Cubic BeZn3S4 from first principles

This crystal was derived from BeS (F-43m) by replacing 75% of the Be by Zn in an ordered pattern.

Method
PBE: plane-wave DFT (VASP), gave the structure
G0W0@PBEsol: many-body GW (VASP), at the PBE geometry
HSE06: hybrid DFT (VASP), at the PBE geometry

Computing times, on virtual CPUs of a shared server
Method | k-points | One run
PBE (VASP) | 5×5×5 | not given
TPSS (Quantum ESPRESSO) | 5×5×5 | 2 min on 4 CPUs
HSE06 (VASP) | 3×3×3 | not given
G0W0@PBEsol (VASP) | 2×2×2 | not given
One run is the wall time to compute the 8-atom cell from scratch, at fixed geometry with those k-points, plus any analysis of its bands, orbitals and charges, which differs between methods.

The G0W0@PBEsol gap is rough, as its k-mesh is coarse. The formation energy's elemental references include the S8 molecule.

Properties
Band gap (eV): PBE gives 2.69, G0W0@PBEsol gives 3.76, HSE06 gives 3.90
Formation energy (eV/atom): PBE gives −0.846
Volume per atom (Å³): PBE gives 18.62
Mean static permittivity: PBE gives 8.9
Bulk modulus (GPa): PBE gives 75
Harmonic-mean electron mass (m_e): PBE gives 0.220
Harmonic-mean hole mass (m_e): PBE gives 0.47
Long-wavelength refractive index: PBE gives 2.40

In PBE the gap is direct in this ordered cell; the valence edge is mainly S p; the conduction edge is mainly S s and Zn s.

Stability
At 0 K, PBE finds no imaginary vibration at the zone centre. Its PBE energy of mixing from BeS and ZnS in the F-43m structure is +22 meV/atom.

Structure
data_BeZn3S4
_symmetry_space_group_name_H-M 'P-43m'
_symmetry_Int_Tables_number 215
_cell_length_a 5.301
_cell_length_b 5.301
_cell_length_c 5.301
_cell_angle_alpha 90
_cell_angle_beta 90
_cell_angle_gamma 90
loop_
_atom_site_label
_atom_site_fract_x
_atom_site_fract_y
_atom_site_fract_z
Zn1 0 0 0.5
Be1 0.5 0.5 0.5
S1 0.2657 0.2657 0.2657

Be has 4 S at 2.15 Å; Zn has 4 S at 2.35 Å.